Crystal record: TiB3N4 (Pm)

TiB3N4 was modelled from ScAl3N4 (Pm; itself made from AlN by substitution) by replacing Al by B, then replacing Sc by Ti.

How was it computed?
Structure relaxed by r2SCAN in our DFT code. Relaxed separately: the hybrid HSE06 (our DFT code) and PBEsol (our DFT code).

Computing times, on virtual CPUs of a shared AMD EPYC server
Method | k-points | One run
r2SCAN (our DFT code) | 9×15×7 | 78 s on 1 CPU
PBEsol (our DFT code) | 9×15×7 | 61 s on 1 CPU
r2SCAN+SOC (our DFT code) | 9×15×7 | 1.9 min on 6 CPUs
MGGAC (VASP) | 9×15×7 | not given
HSE06 (our DFT code) | 9×14×7 | 81 s on 4 CPUs
RPA@r2SCAN (VASP) | n/a | not given
One run is the wall time to compute the 8-atom cell from scratch, at fixed geometry with those k-points, plus any analysis of its bands, orbitals and charges, which differs between methods. The RPA's time for a cell covers about twenty starts of its program, on the primitive cell and several k-meshes, which count as one run.

HSE06 tends to make a metal's bands too wide and its moments too large, so a GGA is often nearer to measurement. The density of states is a broadened average over interpolated bands, and can be 20% or more from the value at the Fermi level itself.

What does the calculation predict?
Property | Method and value
Formation energy (eV/atom) | r2SCAN gives −1.071, HSE06 gives −0.991, PBEsol gives −1.062
Volume per atom (Å³) | r2SCAN gives 7.76, HSE06 gives 7.68, PBEsol gives 7.67
Bulk modulus (GPa) | HSE06 gives 265, PBEsol gives 258
Density of states at E_F (states/eV per atom) | r2SCAN gives 0.19, HSE06 gives 0.14, PBEsol gives 0.21
Shear modulus (GPa) | HSE06 gives 171, PBEsol gives 169
Debye temperature from elasticity (K) | HSE06 gives 1140, PBEsol gives 1131

It has no band gap in r2SCAN, and the states at the Fermi level are mainly Ti d. It has none in HSE06 either. The tight-binding model GFN1-xTB disagrees on the density of states at E_F, giving 0.48 states/eV per atom.

What is known of its stability?
At 0 K, r2SCAN finds no imaginary vibration at the zone centre. The RPA's numerical error is about 5 meV per atom in a crystal with a clear gap and 15 in one without, or at times three times that, so it doesn't resolve smaller differences. In RPA@r2SCAN (VASP), at the r2SCAN geometry, this crystal's formation energy from the elements is −0.966 eV/atom.

Where are the atoms?
Monoclinic, Pm (No. 6), with a = 4.396 Å, b = 2.585 Å, c = 5.464 Å, β = 91.1°
N 1b (0.026, 1/2, 0.768), 1a (0.575, 0, 0.617), 1a (0.216, 0, 0.225), 1b (0.710, 1/2, 0.234)
B 1a (0.892, 0, 0.708), 1a (0.554, 0, 0.336), 1b (0.042, 1/2, 0.227)
Ti 1b (0.464, 1/2, 0.885)